Relaxed structures: As2Te3

In As2Te3, one As atom in 12 (6-fold site) was replaced by Fe or Au. All runs used one cell of 30 atoms, in which the atoms and the lattice relaxed.

Fe substituting for As (6-fold site) in As2Te3 (C2/m), 1 in 12, spin-polarized, relaxed in rev-vdW-DF2 (VASP) (doubtful):
30
Lattice="7.0952 -6.062 -0.0708 -7.0952 -6.062 0.0708 0.9609 0 -9.8405" pbc="T T T"
Te -0.929 -7.895 -9.638
Te -0.929 -4.229 -9.638
Te 6.33 -6.062 -9.503
As 3.734 -6.062 -8.501
As -3.411 -8.068 -8.393
As -3.411 -4.056 -8.393
Te 1.028 -10.102 -7.082
Te 1.063 -6.062 -7.072
Te 1.028 -2.022 -7.082
Te 4.624 -8.098 -6.458
Te 4.624 -4.026 -6.458
Te -2.497 -6.062 -6.429
As 2.098 -8.081 -5.511
As 2.098 -4.043 -5.511
As -5.001 -6.062 -5.444
As -1.102 -8.128 -4.385
As 5.836 -6.062 -4.448
As -1.102 -3.996 -4.385
Te 3.373 -6.062 -3.348
Te -3.493 -7.915 -3.146
Te -3.493 -4.209 -3.146
Te -0.122 -10.137 -2.765
Te -0.122 -1.987 -2.765
Te -0.396 -6.062 -2.629
Fe -2.706 -6.062 -1.469
As 4.398 -8.087 -1.45
As 4.398 -4.037 -1.45
Te 1.779 -8.08 -0.363
Te -5.063 -6.062 -0.382
Te 1.779 -4.044 -0.363

Au substituting for As (6-fold site) in As2Te3 (C2/m), 1 in 12, relaxed in r2SCAN+rVV10 (VASP):
30
Lattice="7.1953 -6.0567 -0.0333 -7.1953 -6.0567 0.0333 0.9202 0 -9.9557" pbc="T T T"
Te -0.916 -8.144 -9.576
Te 6.271 -6.057 -9.648
Te -0.916 -3.97 -9.576
As 3.612 -6.057 -8.553
As -3.448 -8.083 -8.497
As -3.448 -4.031 -8.497
Te 1.108 -6.057 -7.176
Te 1.123 -10.117 -7.077
Te 1.123 -1.996 -7.077
Te 4.632 -8.06 -6.592
Te -2.521 -6.057 -6.617
Te 4.632 -4.054 -6.592
As 2.187 -8.119 -5.565
As 2.187 -3.994 -5.565
As -4.931 -6.057 -5.499
As -1.287 -8.153 -4.458
As -1.287 -3.96 -4.458
As 5.906 -6.057 -4.374
Te -3.718 -8.109 -3.444
Te -3.718 -4.005 -3.444
Te 3.472 -6.057 -3.346
Te -0.196 -10.099 -2.842
Te -0.442 -6.057 -2.807
Te -0.196 -2.015 -2.842
Au -2.758 -6.057 -1.453
As 4.415 -8.038 -1.368
As 4.415 -4.075 -1.368
Te 1.846 -8.07 -0.351
Te 1.846 -4.043 -0.351
Te -5.191 -6.057 -0.321

Au substituting for As (6-fold site) in As2Te3 (C2/m), 1 in 12, relaxed in rev-vdW-DF2 (VASP):
30
Lattice="7.0397 -6.1344 -0.119 -7.0397 -6.1344 0.119 1.0191 0 -9.9034" pbc="T T T"
Te 6.32 -6.134 -9.608
Te -0.728 -8.215 -9.474
Te -0.728 -4.054 -9.474
As 3.607 -6.134 -8.553
As -3.322 -8.194 -8.399
As -3.322 -4.075 -8.399
Te 1.078 -6.134 -7.171
Te 1.101 -10.233 -7.109
Te 1.101 -2.036 -7.109
Te 4.635 -8.16 -6.579
Te 4.635 -4.109 -6.579
Te -2.376 -6.134 -6.496
As 2.159 -8.213 -5.522
As 2.159 -4.055 -5.522
As -4.828 -6.134 -5.38
As 5.884 -6.134 -4.454
As -1.146 -8.244 -4.442
As -1.146 -4.024 -4.442
Te -3.617 -8.199 -3.382
Te 3.412 -6.134 -3.404
Te -3.617 -4.07 -3.382
Te -0.073 -10.234 -2.776
Te -0.307 -6.134 -2.764
Te -0.073 -2.034 -2.776
As 4.387 -8.155 -1.412
Au -2.671 -6.134 -1.412
As 4.387 -4.114 -1.412
Te 1.761 -8.176 -0.418
Te 1.761 -4.092 -0.418
Te -5.149 -6.134 -0.285
